Relaxed structures: Y3Rh2AgIn3

One point defect at a time was put into Y3Rh2AgIn3: Rh-on-Y antisite; Y-on-Rh antisite; In vacancy. The perfect cell has 27 atoms. Its lattice was held, and the atoms relaxed.

Y3Rh2AgIn3 (P31m), relaxed in r2SCAN:
{"group": "P31m", "cell": {"a": 7.67, "c": 3.841}, "sites": [["Ag", "1a", 0, 0, 0.0004], ["In", "3c", 0, 0.7324, 0.5003], ["Rh", "2b", "1/3", "2/3", 0.4991], ["Y", "3c", 0, 0.4118, 0.0001]]}

Y3Rh2AgIn3 (P31m), relaxed in PBEsol:
{"group": "P31m", "cell": {"a": 7.597, "c": 3.802}, "sites": [["Ag", "1a", 0, 0, 0.0004], ["In", "3c", 0, 0.7324, 0.5004], ["Rh", "2b", "1/3", "2/3", 0.499], ["Y", "3c", 0, 0.4114, 0.0001]]}

A neutral Rh-on-Y antisite in Y3Rh2AgIn3 (P31m), 27-atom cell, relaxed in r2SCAN:
27
Lattice="-3.835 -6.6425 3.8405 7.6701 0 3.8405 -3.835 6.6425 3.8405" pbc="T T T"
In -1.17 2.027 1.513
In -0.911 -1.748 1.757
In 1.97 -0.085 1.757
Y 1.597 -2.766 3.695
Y -2.093 -3.886 3.775
Ag 0.067 -0.115 3.841
Y 4.412 -0.13 3.775
Y -2.961 -0.04 3.828
Y 1.515 2.545 3.828
Y -2.204 3.817 3.794
In -5.497 -0.214 5.617
Rh -3.804 2.171 5.649
Rh 0.022 4.38 5.649
In 2.934 4.654 5.617
Rh -0.185 -4.502 5.832
Rh -3.579 -2.248 5.763
Rh 3.992 -2.091 5.832
In -0.967 1.675 5.782
Rh 3.736 1.975 5.763
In -0.816 -1.781 6.068
In 1.95 -0.184 6.068
In 2.511 -4.35 6.232
Y -3.178 0.056 7.692
Y 1.541 2.781 7.692
Rh 1.351 -2.341 7.819
Ag -0.207 0.359 8.15
Ag -0.023 0.04 11.232

A neutral Rh-on-Y antisite in Y3Rh2AgIn3 (P31m), 27-atom cell, relaxed in PBEsol:
27
Lattice="-3.7986 -6.5794 3.8022 7.5972 0 3.8022 -3.7986 6.5794 3.8022" pbc="T T T"
In -1.124 1.947 1.529
In -0.904 -1.728 1.743
In 1.949 -0.081 1.743
Y -2.069 -3.848 3.744
Y 1.573 -2.724 3.694
Y 4.367 -0.132 3.744
Y -2.188 3.79 3.723
Ag 0.053 -0.093 3.8
Y -2.937 -0.036 3.784
Y 1.5 2.525 3.784
In -5.445 -0.19 5.557
Rh -3.771 2.155 5.589
Rh 0.019 4.344 5.589
In 2.887 4.62 5.557
Rh -3.571 -2.226 5.687
In -0.972 1.684 5.721
Rh 3.714 1.98 5.687
Rh -0.169 -4.449 5.794
Rh 3.937 -2.078 5.794
In -0.815 -1.754 6.002
In 1.926 -0.172 6.002
In 2.51 -4.348 6.165
Y -3.149 0.058 7.616
Y 1.525 2.756 7.616
Rh 1.366 -2.365 7.757
Ag -0.199 0.344 8.045
Ag -0.013 0.022 11.119

A neutral Y-on-Rh antisite in Y3Rh2AgIn3 (P31m), 27-atom cell, relaxed in r2SCAN:
{"group": "R3", "cell": {"a": 13.285, "c": 11.522}, "sites": [["Ag", "9b", 0.0013, 0.3247, 0.0036], ["In", "9b", 0.0794, 0.505, 0.168], ["In", "9b", 0.0824, 0.2368, 0.8271], ["In", "9b", 0.0838, 0.2359, 0.182], ["Rh", "3a", 0, 0, 0.2034], ["Rh", "3a", 0, 0, 0.8278], ["Rh", "9b", 0.002, 0.6673, 0.4995], ["Y", "3a", 0, 0, 0.4382], ["Y", "9b", 0.1681, 0.7371, 0.9924], ["Y", "9b", 0.1873, 0.1311, 0.0028], ["Y", "9b", 0.1937, 0.727, 0.3347]]}

A neutral Y-on-Rh antisite in Y3Rh2AgIn3 (P31m), 27-atom cell, relaxed in PBEsol:
{"group": "R3", "cell": {"a": 13.159, "c": 11.407}, "sites": [["Ag", "9b", 0.0013, 0.3248, 0.0035], ["In", "9b", 0.0791, 0.5052, 0.1677], ["In", "9b", 0.0828, 0.2371, 0.8273], ["In", "9b", 0.0843, 0.2369, 0.1816], ["Rh", "3a", 0, 0, 0.2019], ["Rh", "3a", 0, 0, 0.8278], ["Rh", "9b", 0.0001, 0.6689, 0.8328], ["Y", "3a", 0, 0, 0.4397], ["Y", "9b", 0.1694, 0.7368, 0.9932], ["Y", "9b", 0.1874, 0.1313, 0.0033], ["Y", "9b", 0.1938, 0.727, 0.3342]]}

A neutral In vacancy in Y3Rh2AgIn3 (P31m), 27-atom cell, relaxed in r2SCAN:
26
Lattice="-3.835 -6.6425 3.8405 7.6701 0 3.8405 -3.835 6.6425 3.8405" pbc="T T T"
Ag 0.027 -0.047 0.249
In -0.935 -1.779 2.209
In 2.008 -0.08 2.209
Ag -0.95 1.646 2.256
Y 1.695 -2.935 3.883
Y -3.238 -0.054 3.871
Y 1.666 2.777 3.871
Y -2.232 3.866 3.936
Y -2.237 -4.011 3.958
Y 4.592 -0.068 3.958
In -0.91 -1.755 5.598
In 1.975 -0.09 5.598
In -0.928 1.607 5.599
In 2.904 -5.029 5.842
Rh 0.058 -4.522 5.849
Rh 3.887 -2.311 5.849
Rh -3.794 -2.193 5.832
In -5.692 -0.063 5.837
Rh -3.809 2.126 5.824
Rh 3.796 2.189 5.832
Rh 0.063 4.362 5.824
In 2.9 4.898 5.837
Ag 0.04 -0.069 7.618
Y -3.153 -0.071 7.729
Y 1.638 2.695 7.729
Y 1.655 -2.866 7.778

A neutral In vacancy in Y3Rh2AgIn3 (P31m), 27-atom cell, relaxed in PBEsol:
26
Lattice="-3.7986 -6.5794 3.8022 7.5972 0 3.8022 -3.7986 6.5794 3.8022" pbc="T T T"
Ag 0.029 -0.05 0.242
In -0.928 -1.753 2.2
In 1.983 -0.073 2.2
Ag -0.933 1.615 2.253
Y 1.682 -2.914 3.839
Y -3.214 -0.048 3.828
Y 1.648 2.759 3.828
Y -2.228 -3.979 3.926
Y 4.56 -0.06 3.926
Y -2.212 3.831 3.892
In -0.902 -1.736 5.533
In 1.955 -0.087 5.533
In -0.916 1.587 5.521
In 2.875 -4.98 5.782
Rh 0.059 -4.475 5.788
Rh 3.846 -2.289 5.788
Rh -3.76 -2.185 5.774
In -5.635 -0.061 5.78
Rh -3.773 2.11 5.767
Rh 3.773 2.164 5.774
Rh 0.059 4.322 5.767
In 2.87 4.849 5.78
Ag 0.039 -0.068 7.54
Y 1.642 -2.844 7.705
Y -3.123 -0.067 7.654
Y 1.62 2.671 7.654
